Relaxed structures: LaMn2Si2

Films of LaMn2Si2 with (101) faces were cut to different thicknesses. Each has the bulk's composition, and bare surfaces. The in-plane lattice was held at the bulk's, and all atoms relaxed.

The (101) surface of LaMn2Si2 (I4/mmm), 3.8 Å film, spin-polarized, relaxed in PBE (GPAW):
5
Lattice="6.0336 0.0022 0 -1.3351 3.7831 0 0 0 15.7873" pbc="T T F"
Si -0.214 2.052 6.493
Mn 1.511 0.533 6.984
La 3.362 3.314 7.894
Mn 0.514 2.309 8.803
Si 2.239 0.79 9.294

The (101) surface of LaMn2Si2 (I4/mmm), 7.5 Å film, spin-polarized, relaxed in PBE (GPAW):
10
Lattice="6.0336 0.0022 0 -1.3351 3.7831 0 0 0 19.5392" pbc="T T F"
Si -0.109 2.089 6.664
Mn 1.409 0.497 7.338
La 3.175 3.248 7.682
Mn 0.384 2.263 9.041
Si 2.271 0.801 9.474
Si 4.451 1.571 10.065
Mn 0.305 0.107 10.498
La 2.212 2.908 11.857
Mn 5.313 1.875 12.201
Si 0.797 0.281 12.875

The (101) surface of LaMn2Si2 (I4/mmm), 11.3 Å film, spin-polarized, relaxed in PBE (GPAW):
15
Lattice="6.0336 0.0022 0 -1.3351 3.7831 0 0 0 23.2911" pbc="T T F"
Si -0.119 2.085 6.549
Mn 1.487 0.525 7.165
La 3.29 3.288 7.73
Mn 0.366 2.256 8.91
Si 2.219 0.783 9.375
Si 4.542 1.603 10.224
Mn 0.337 0.119 10.696
La 2.025 2.842 11.646
Mn 5.049 1.782 12.595
Si 0.844 0.298 13.067
Si 3.166 1.117 13.916
Mn 3.685 3.427 14.381
La 0.76 2.395 15.561
Mn 3.898 1.376 16.126
Si 4.169 3.598 16.742
